Relaxed structures: TiHfCN

Films of TiHfCN with (110) faces were cut to different thicknesses. Each has the bulk's composition, and bare surfaces. Indices refer to the conventional cell of the ordered crystal (P4/mmm). The in-plane lattice was held at the bulk's, and all atoms relaxed.

The (110) surface of TiHfCN (P4/mmm), 4.4 Å film, relaxed in PBE (VASP):
8
Lattice="4.437 0 0 0 4.4928 0 0 0 15.2185" pbc="T T F"
C 0 0 6.424
Hf 0 2.246 6.519
N 2.219 2.246 6.57
Ti 2.219 0 6.654
Ti 0 0 8.565
N 0 2.246 8.649
Hf 2.219 2.246 8.699
C 2.219 0 8.794

The (110) surface of TiHfCN (P4/mmm), 6.7 Å film, relaxed in PBE (VASP):
12
Lattice="4.437 0 0 0 4.4928 0 0 0 17.437" pbc="T T F"
C 0 0 6.467
N 2.219 2.246 6.486
Hf 0 2.246 6.562
Ti 2.219 0 6.65
Ti 0 0 8.719
C 2.219 0 8.719
N 0 2.246 8.719
Hf 2.219 2.246 8.719
Ti 2.219 0 10.787
Hf 0 2.246 10.875
C 0 0 10.97
N 2.219 2.246 10.951

The (110) surface of TiHfCN (P4/mmm), 8.9 Å film, relaxed in PBE (VASP):
16
Lattice="4.437 0 0 0 4.4928 0 0 0 19.6555" pbc="T T F"
C 0 0 6.457
Hf 0 2.246 6.543
N 2.219 2.246 6.52
Ti 2.219 0 6.66
N 0 2.246 8.647
C 2.219 0 8.691
Hf 2.219 2.246 8.748
Ti 0 0 8.762
Ti 2.219 0 10.894
Hf 0 2.246 10.907
C 0 0 10.964
N 2.219 2.246 11.009
Ti 0 0 12.995
N 0 2.246 13.135
Hf 2.219 2.246 13.112
C 2.219 0 13.199

The (110) surface of TiHfCN (P4/mmm), 11.1 Å film, relaxed in PBE (VASP):
20
Lattice="4.437 0 0 0 4.4928 0 0 0 21.874" pbc="T T F"
C 0 0 6.465
N 2.219 2.246 6.529
Hf 0 2.246 6.553
Ti 2.219 0 6.663
C 2.219 0 8.685
N 0 2.246 8.664
Ti 0 0 8.782
Hf 2.219 2.246 8.765
C 0 0 10.937
Ti 2.219 0 10.937
Hf 0 2.246 10.937
N 2.219 2.246 10.937
Ti 0 0 13.092
Hf 2.219 2.246 13.109
C 2.219 0 13.189
N 0 2.246 13.21
Ti 2.219 0 15.211
Hf 0 2.246 15.321
N 2.219 2.246 15.345
C 0 0 15.409
